Computed properties of InSbO2S2 (Cmmm)

This crystal was built from InTaO2S2 (Cmmm; itself made from RuO2 by substitution) by replacing Ta by Sb.

How was it computed?
Structure relaxed by PBE in the program VASP. Also run on that structure: LAK (VASP). Relaxed separately: the machine-learned potential PET-MAD-S 1.6.

Computing times, on virtual CPUs of a shared server
Method | k-points | One run
PBE (VASP) | 7×7×11 | 4 min on 1 CPU
LAK (VASP) | 7×7×11 | 6.1 min on 2 CPUs
PET-MAD-S 1.6 | n/a | under 1 s on 1 CPU
One run is the wall time to compute the 6-atom cell from scratch, at fixed geometry with those k-points, plus any analysis of its bands, orbitals and charges, which differs between methods.

The density of states is a broadened average over interpolated bands, and can be 20% or more from the value at the Fermi level itself. The orbitals' densities at the program's own Fermi level add up to more than the PBE density of states. Two such values in three are over 10% too low, and some by half. The formation energy's elemental references include the S8 molecule.

What does the calculation predict?
Property | Method and value
Band gap (eV) | PBE gives 0.00, LAK gives 0.36
Formation energy (eV/atom) | PBE gives −0.701
Volume per atom (Å³) | PBE gives 18.07, PET-MAD-S 1.6 gives 17.39
Bulk modulus (GPa) | PET-MAD-S 1.6 gives 89
Density of states at E_F (states/eV per atom) | PBE gives 0.05

It has no band gap in PBE, and the states at the Fermi level are mainly S p.

What is known of its stability?
At 0 K, PET-MAD-S 1.6 finds a vibration that is very soft or unstable.

Where are the atoms?
The crystal is orthorhombic (Cmmm). Its primitive cell in extended XYZ format, in Å:
6
Lattice="3.3805 -4.5703 0 3.3805 4.5703 0 0 0 3.5095" pbc="T T T"
O 5.446 0 1.755
O 1.315 0 1.755
S 3.381 1.735 0
S 3.381 -1.735 0
In 0 0 0
Sb 3.381 0 1.755